Crystal record: ZrTi3Si4 (Cmc21)

The starting structure is that of TiSi (Pnma), with 1/4 of the Ti replaced by Zr in one ordered arrangement.

How was it computed?
Structure relaxed by r2SCAN in our DFT code. Also run on that structure: RPBE (VASP). Relaxed separately: PBE (our DFT code) and the machine-learned potential PET-OMat-S.

Computing times, on virtual CPUs of a shared Intel Xeon (Granite Rapids) server
Method | k-points | One run
r2SCAN (our DFT code) | 5×5×4 | 3.5 min on 1 CPU
r2SCAN (VASP) | 5×5×4 | not given
PBE (our DFT code) | 5×5×4 | 2.5 min on 1 CPU
RPBE (VASP) | 5×5×4 | not given
r2SCAN+rVV10 (VASP) | 5×5×4 | not given
PET-OMat-S | n/a | under 1 s on 1 CPU
One run is the wall time to compute the 16-atom cell from scratch, at fixed geometry with those k-points, plus any analysis of its bands, orbitals and charges, which differs between methods.

The density of states is a broadened average over interpolated bands, and can be 20% or more from the value at the Fermi level itself.

Where are the atoms?
Orthorhombic, Cmc21 (No. 36), with a = 7.354 Å, b = 10.166 Å, c = 6.653 Å
Si 8b (0.257, 0.4451, 0.043), 4a (0, 0.7012, 0.453), 4a (0, 0.1949, 0.459)
Ti 8b (0.248, 0.1882, 0.176), 4a (0, 0.0604, 0.824)
Zr 4a (0, 0.4388, 0.324)

What does the calculation predict?
Method | Formation energy (eV/atom) | Volume per atom (Å³) | Bulk modulus (GPa) | Density of states within 0.4 eV of E_F (states/eV per atom)
r2SCAN | −0.820 | 15.54 | n/a | 0.35
PBE | −0.790 | 15.70 | n/a | 0.40
PET-OMat-S | −0.787 | 15.73 | 142 | n/a
RPBE | n/a | n/a | n/a | 0.40

It has no band gap in r2SCAN, and the states at the Fermi level are mainly Ti d.

What is known of its stability?
At 0 K, PET-OMat-S finds no imaginary vibration at the zone centre.